AlNbAs2Br2 (P2/m)

The starting structure is that of SnSe2 (P-3m1), with Sn replaced by equal parts of Al and Nb and Se replaced by equal parts of As and Br in one ordered arrangement.

How was it computed?
We optimised the atoms and lattice with plane-wave r2SCAN+D3(BJ) in VASP, keeping the symmetry. We then ran LDA (GPAW) on the result. For comparison we relaxed it with PBE+D3(BJ) (VASP).

Computing times, on virtual CPUs of a shared server
Method | k-points | One run
r2SCAN+D3(BJ) (VASP) | 6×11×6 | not given
r2SCAN+D3(BJ) (GPAW) | 6×11×6 | 2.2 min on 4 CPUs
PBE+D3(BJ) (VASP) | 6×11×6 | not given
LDA (GPAW) | 6×11×6 | 1.9 min on 2 CPUs
r2SCAN+rVV10 (VASP) | 6×11×6 | not given
One run is the wall time to compute the 6-atom cell from scratch, at fixed geometry with those k-points, plus any analysis of its bands, orbitals and charges, which differs between methods.

A machine-learned potential finds that this structure, once disturbed, distorts and gains at least 40 meV per atom. The density of states is a broadened average over interpolated bands, and can be 20% or more from the value at the Fermi level itself. The formation energy's elemental references include the Br2 molecule.

Where are the atoms?
The crystal is monoclinic, P2/m (No. 10), with a = 6.438 Å, b = 3.170 Å, c = 6.792 Å, β = 93.7°. Its sites are Al 1a (0, 0, 0); As 2n (0.760, 1/2, 0.171); Br 2m (0.269, 0, 0.337); Nb 1f (0, 1/2, 1/2).

What does the calculation predict?
Formation energy (eV/atom): r2SCAN+D3(BJ) gives −0.418, PBE+D3(BJ) gives −0.339
Volume per atom (Å³): r2SCAN+D3(BJ) gives 23.05, PBE+D3(BJ) gives 22.01
Density of states at E_F (states/eV per atom): r2SCAN+D3(BJ) gives 0.45, PBE+D3(BJ) gives 0.48, LDA gives 0.52

It has no band gap in r2SCAN+D3(BJ), and the states at the Fermi level are mainly Nb d and As p.